Relaxed structures: AuTlSe2

Films of AuTlSe2 with (100) faces were cut to different thicknesses. Each has the bulk's composition, and bare surfaces. The in-plane lattice was held at the bulk's, and all atoms relaxed.

The (100) surface of AuTlSe2 (I-4m2), 3.7 Å film, relaxed in r2SCAN (VASP):
8
Lattice="3.7768 0 0 0 14.5241 0 0 0 14.8287" pbc="T T F"
Se 1.888 1.655 6.343
Tl 1.888 7.519 6.687
Se 1.888 12.484 6.771
Au 1.888 3.759 7.437
Au 0 11.021 7.392
Tl 0 0.257 8.141
Se 0 5.222 8.057
Se 0 8.917 8.486

The (100) surface of AuTlSe2 (I-4m2), 3.7 Å film, relaxed in PBEsol (VASP):
8
Lattice="3.6603 0 0 0 14.5857 0 0 0 14.8287" pbc="T T F"
Tl 1.83 7.541 6.392
Se 1.83 1.565 6.502
Se 1.83 12.641 6.975
Au 1.83 3.778 7.388
Au 0 11.071 7.441
Se 0 5.348 7.854
Se 0 8.858 8.327
Tl 0 0.248 8.437

The (100) surface of AuTlSe2 (I-4m2), 5.5 Å film, relaxed in r2SCAN (VASP):
12
Lattice="3.7768 0 0 0 14.5241 0 0 0 16.6575" pbc="T T F"
Se 1.888 12.222 5.658
Tl 1.888 7.644 6.362
Au 0 10.992 6.621
Se 1.888 1.766 7.17
Au 1.888 4.136 8.329
Se 0 5.726 8.329
Se 0 9.17 8.329
Tl 0 13.759 8.329
Se 1.888 1.766 9.487
Au 0 10.992 10.037
Tl 1.888 7.644 10.295
Se 1.888 12.222 11

The (100) surface of AuTlSe2 (I-4m2), 5.5 Å film, relaxed in PBEsol (VASP):
12
Lattice="3.6603 0 0 0 14.5857 0 0 0 16.6575" pbc="T T F"
Se 1.83 12.358 5.791
Tl 1.83 7.612 6.389
Au 0 11.044 6.727
Se 1.83 1.775 7.166
Au 1.83 4.1 8.329
Se 0 5.765 8.329
Se 0 9.154 8.329
Tl 0 13.855 8.329
Se 1.83 1.775 9.491
Au 0 11.044 9.93
Tl 1.83 7.612 10.269
Se 1.83 12.358 10.866

The (100) surface of AuTlSe2 (I-4m2), 9.1 Å film, relaxed in r2SCAN (VASP):
20
Lattice="3.7768 0 0 0 14.5241 0 0 0 20.315" pbc="T T F"
Tl 1.888 8.318 5.526
Se 1.888 11.736 5.897
Se 0 6.005 6.694
Au 0 10.428 6.91
Au 1.888 4.451 7.218
Tl 0 13.609 7.893
Se 1.888 2.161 8.149
Se 0 8.557 8.53
Se 1.888 3.367 10.157
Tl 1.888 6.622 10.157
Au 0 10.53 10.157
Se 1.888 12.343 10.157
Se 0 8.557 11.785
Se 1.888 2.161 12.166
Tl 0 13.609 12.422
Au 1.888 4.451 13.097
Au 0 10.428 13.405
Se 0 6.005 13.621
Se 1.888 11.736 14.418
Tl 1.888 8.318 14.789

The (100) surface of AuTlSe2 (I-4m2), 9.1 Å film, relaxed in PBEsol (VASP):
20
Lattice="3.6603 0 0 0 14.5857 0 0 0 20.315" pbc="T T F"
Tl 1.83 8.417 5.674
Se 1.83 11.837 6.053
Se 0 6.103 6.811
Au 0 10.461 7.071
Au 1.83 4.486 7.334
Tl 0 13.674 7.939
Se 1.83 2.158 8.119
Se 0 8.506 8.592
Se 1.83 3.35 10.157
Tl 1.83 6.53 10.157
Au 0 10.543 10.157
Se 1.83 12.383 10.157
Se 0 8.506 11.723
Se 1.83 2.158 12.196
Tl 0 13.674 12.376
Au 1.83 4.486 12.981
Au 0 10.461 13.244
Se 0 6.103 13.504
Se 1.83 11.837 14.262
Tl 1.83 8.417 14.641
